Relaxed structures: MoAs2

Biaxial strain was applied to MoAs2 in the (010) plane. Positive strain is tensile. The atoms and the rest of the lattice relaxed, so that the only stress is the imposed one.

MoAs2 (C2/m), -2% biaxial strain in the (010) plane, relaxed in r2SCAN (VASP):
{"group": "C2/m", "cell": {"a": 8.89, "b": 3.379, "c": 7.589, "beta": 119.34}, "sites": [["As", "4i", 0.0965, 0, 0.8927], ["As", "4i", 0.1463, 0.5, 0.5327], ["Mo", "4i", 0.1544, 0.5, 0.2011]]}

MoAs2 (C2/m), -2% biaxial strain in the (010) plane, relaxed in PBEsol (GPAW):
{"group": "C2/m", "cell": {"a": 8.865, "b": 3.331, "c": 7.527, "beta": 119.14}, "sites": [["As", "4i", 0.0974, 0, 0.8907], ["As", "4i", 0.1467, 0.5, 0.5335], ["Mo", "4i", 0.1534, 0.5, 0.2]]}

MoAs2 (C2/m), -1% biaxial strain in the (010) plane, relaxed in r2SCAN (VASP):
{"group": "C2/m", "cell": {"a": 8.981, "b": 3.351, "c": 7.667, "beta": 119.34}, "sites": [["As", "4i", 0.0969, 0, 0.894], ["As", "4i", 0.1458, 0.5, 0.5319], ["Mo", "4i", 0.1544, 0.5, 0.2017]]}

MoAs2 (C2/m), -1% biaxial strain in the (010) plane, relaxed in PBEsol (GPAW):
{"group": "C2/m", "cell": {"a": 8.956, "b": 3.303, "c": 7.604, "beta": 119.14}, "sites": [["As", "4i", 0.0978, 0, 0.8918], ["As", "4i", 0.1463, 0.5, 0.5327], ["Mo", "4i", 0.1534, 0.5, 0.2005]]}

MoAs2 (C2/m), +1% biaxial strain in the (010) plane, relaxed in r2SCAN (VASP):
{"group": "C2/m", "cell": {"a": 9.163, "b": 3.305, "c": 7.822, "beta": 119.34}, "sites": [["As", "4i", 0.097, 0, 0.8963], ["As", "4i", 0.1455, 0.5, 0.5312], ["Mo", "4i", 0.1539, 0.5, 0.2026]]}

MoAs2 (C2/m), +1% biaxial strain in the (010) plane, relaxed in PBEsol (GPAW):
{"group": "C2/m", "cell": {"a": 9.137, "b": 3.26, "c": 7.758, "beta": 119.14}, "sites": [["As", "4i", 0.0981, 0, 0.8941], ["As", "4i", 0.1461, 0.5, 0.5321], ["Mo", "4i", 0.153, 0.5, 0.2013]]}

MoAs2 (C2/m), +2% biaxial strain in the (010) plane, relaxed in r2SCAN (VASP):
{"group": "C2/m", "cell": {"a": 9.253, "b": 3.286, "c": 7.899, "beta": 119.34}, "sites": [["As", "4i", 0.0968, 0, 0.8974], ["As", "4i", 0.1457, 0.5, 0.5312], ["Mo", "4i", 0.1535, 0.5, 0.2029]]}

MoAs2 (C2/m), +2% biaxial strain in the (010) plane, relaxed in PBEsol (GPAW):
{"group": "C2/m", "cell": {"a": 9.227, "b": 3.24, "c": 7.835, "beta": 119.14}, "sites": [["As", "4i", 0.098, 0, 0.8952], ["As", "4i", 0.1462, 0.5, 0.532], ["Mo", "4i", 0.1526, 0.5, 0.2016]]}

MoAs2 (C2/m), +2% biaxial strain in the (010) plane, other dimensions held, relaxed in r2SCAN (VASP):
{"group": "C2/m", "cell": {"a": 9.253, "b": 3.327, "c": 7.899, "beta": 119.34}, "sites": [["As", "4i", 0.0965, 0, 0.8974], ["As", "4i", 0.1464, 0.5, 0.5318], ["Mo", "4i", 0.1533, 0.5, 0.2026]]}

MoAs2 (C2/m), +2% biaxial strain in the (010) plane, other dimensions held, relaxed in PBEsol (GPAW):
{"group": "C2/m", "cell": {"a": 9.227, "b": 3.28, "c": 7.835, "beta": 119.14}, "sites": [["As", "4i", 0.0977, 0, 0.8954], ["As", "4i", 0.1469, 0.5, 0.5326], ["Mo", "4i", 0.1525, 0.5, 0.2013]]}
